NaErTe2 (R-3m)

This crystal was built from LiLuTe2 (R-3m) by replacing Li by Na, then replacing Lu by Er.

How was it computed?
We optimised the atoms and lattice with plane-wave PBEsol in our DFT code, keeping the symmetry. For comparison we relaxed it with the hybrid HSE06 (our DFT code) and the machine-learned potential MACE-MPA-0.

Computing times, on virtual CPUs of a shared AMD EPYC server
Method | k-points | One run
PBEsol (our DFT code) | 9×9×9 | 2.1 min on 1 CPU
r2SCAN (our DFT code) | 9×9×9 | 64 s on 2 CPUs
TASK (VASP) | 9×9×9 | not given
HSE06 (our DFT code) | 9×9×9 | 7.6 min on 16 CPUs
MACE-MPA-0 | n/a | under 1 s on 1 CPU
One run is the wall time to compute the 4-atom cell from scratch, at fixed geometry with those k-points, plus any analysis of its bands, orbitals and charges, which differs between methods.

PBEsol: Without U the 4f levels lie too near the Fermi level. HSE06: An open 4f shell can settle in one of several states, which need not be the lowest. HSE06 tends to make a metal's bands too wide and its moments too large, so a GGA is often nearer to measurement. The density of states is a broadened average over interpolated bands, and can be 20% or more from the value at the Fermi level itself. Bulk NaErTe2 was computed with parallel spins. At its relaxed geometry under PBEsol, the lower of two antiparallel starts ends within 15 meV per magnetic atom, so the true order is left open.

Where are the atoms?
data_NaErTe2
_symmetry_space_group_name_H-M 'R-3m'
_symmetry_Int_Tables_number 166
_cell_length_a 4.352
_cell_length_b 4.352
_cell_length_c 22.309
_cell_angle_alpha 90
_cell_angle_beta 90
_cell_angle_gamma 120
loop_
_atom_site_label
_atom_site_fract_x
_atom_site_fract_y
_atom_site_fract_z
Na1 0 0 0
Te1 0 0 0.2441
Er1 0 0 0.5

What is known of its stability?
At 0 K, r2SCAN in our DFT code finds no imaginary vibration at the zone centre.

What does the calculation predict?
Formation energy (eV/atom): PBEsol gives −1.228, MACE-MPA-0 gives −1.336
Spin moment per atom (μB): PBEsol gives 0.70, HSE06 gives 0.70
Volume per atom (Å³): PBEsol gives 30.49, HSE06 gives 31.83, MACE-MPA-0 gives 31.75
Bulk modulus (GPa): MACE-MPA-0 gives 29
Density of states at E_F (states/eV per atom): PBEsol gives 1.75, HSE06 gives 0.93

It has no band gap in PBEsol, and the states at the Fermi level are mainly Er f. It has none in HSE06 either. All-electron PBEsol in the program FLEUR disagrees on the density of states at E_F, giving 4.39 states/eV per atom.